Relaxed structures: Si2N2O

In Si2N2O, a fraction x of the Si atoms was replaced by Ge. Every composition used one cell of 10 atoms with 4 of these sites, and the atoms and the lattice relaxed.

Si3GeN4O2 (P1), relaxed in LDA:
10
Lattice="4.4774 -2.7633 0.0208 4.4845 2.7748 0.0081 0.0158 -0.0112 4.8917" pbc="T T T"
N 1.884 -0.781 0.569
N 7.104 -0.67 0.575
O 4.413 -1.446 1.093
Ge 1.594 0.834 1.347
Si 7.377 0.836 1.352
N 6.983 0.649 3.019
N 2.005 0.653 3.104
O 4.508 1.646 3.456
Si 1.592 -0.878 3.781
Si 7.421 -0.834 3.791

SiGeN2O (P21), relaxed in LDA:
{"group": "P2_1", "cell": {"a": 5.33, "b": 4.951, "c": 5.347, "beta": 116.66}, "sites": [["Ge", "2a", 0.0239, 0.226, 0.6767], ["N", "2a", 0.0925, 0.8692, 0.6699], ["N", "2a", 0.3491, 0.3883, 0.9203], ["O", "2a", 0.237, 0.7962, 0.219], ["Si", "2a", 0.3328, 0.7275, 0.9781]]}

SiGe3N4O2 (P1), relaxed in LDA:
10
Lattice="4.5855 -2.8366 0.0181 4.5825 2.8318 0.0071 0.0138 -0.0097 5.0198" pbc="T T T"
N 7.287 -0.751 0.559
N 1.869 -0.768 0.659
O 4.602 -1.403 1.036
Ge 7.577 0.837 1.396
Ge 1.637 0.878 1.39
N 7.204 0.622 3.16
N 2.004 0.726 3.162
O 4.528 1.581 3.488
Ge 1.61 -0.896 3.898
Si 7.583 -0.893 3.894

Ge2N2O (Cmc21), relaxed in LDA:
{"group": "Cmc2_1", "cell": {"a": 9.264, "b": 5.741, "c": 5.088}, "sites": [["Ge", "8b", 0.1748, 0.1547, 0.2242], ["N", "8b", 0.2079, 0.1282, 0.8745], ["O", "4a", 0, 0.2428, 0.3099]]}
